Trigonal Ti4MoC2N3 from first principles

This crystal was derived from Ti4NbC2N3 (R3m; itself made from TiN by substitution) by replacing Nb by Mo.

How was it computed?
VASP relaxed the cell in r2SCAN, with PBE PAW potentials (C, N, Ti_sv, Mo_sv), a 520 eV cutoff, Gaussian smearing of 0.1 eV. A copy was also relaxed with PBEsol (VASP) and the machine-learned potential PET-MAD-S 1.6.

Computing times, on virtual CPUs of a shared Intel Xeon server
Method | k-points | One run
r2SCAN (VASP) | 11×11×11 | 3.3 min on 8 CPUs
PBEsol (VASP) | 11×11×11 | 3.6 min on 2 CPUs
TPSS (VASP) | 11×11×11 | 6.5 min on 4 CPUs
PET-MAD-S 1.6 | n/a | under 1 s on 1 CPU
One run is the wall time to compute the 10-atom cell from scratch, at fixed geometry with those k-points, plus any analysis of its bands, orbitals and charges, which differs between methods.

A machine-learned potential finds that this structure, once disturbed, distorts and gains at least 13 meV per atom. The formation energy's elemental references include diamond-cubic C. The density of states is a broadened average over interpolated bands, and can be 20% or more from the value at the Fermi level itself.

Where are the atoms?
data_Ti4MoC2N3
_symmetry_space_group_name_H-M 'R3m'
_symmetry_Int_Tables_number 160
_cell_length_a 3.025
_cell_length_b 3.025
_cell_length_c 37.349
_cell_angle_alpha 90
_cell_angle_beta 90
_cell_angle_gamma 120
loop_
_atom_site_label
_atom_site_fract_x
_atom_site_fract_y
_atom_site_fract_z
C1 0 0 0.0987
C2 0 0 0.4998
N1 0 0 0.699
N2 0 0 0.9039
N3 0 0 0.3004
Ti1 0 0 0.9996
Ti2 0 0 0.3994
Ti3 0 0 0.7995
Ti4 0 0 0.6009
Mo1 0 0 0.1989

What is known of its stability?
At 0 K, PET-MAD-S 1.6 finds it unstable, with imaginary vibration in a supercell of 40 atoms (down to 252i cm⁻¹).

What does the calculation predict?
Method | Formation energy (eV/atom) | Volume per atom (Å³) | Bulk modulus (GPa) | Density of states at E_F (states/eV per atom)
r2SCAN | −1.348 | 9.86 | n/a | 0.42
PBEsol | −1.309 | 9.62 | n/a | 0.42
PET-MAD-S 1.6 | −1.362 | 9.87 | 258 | n/a

It has no band gap in r2SCAN, and the states at the Fermi level are mainly Ti d and Mo d. The tight-binding model GFN1-xTB has no result, as it relaxes the crystal to another structure.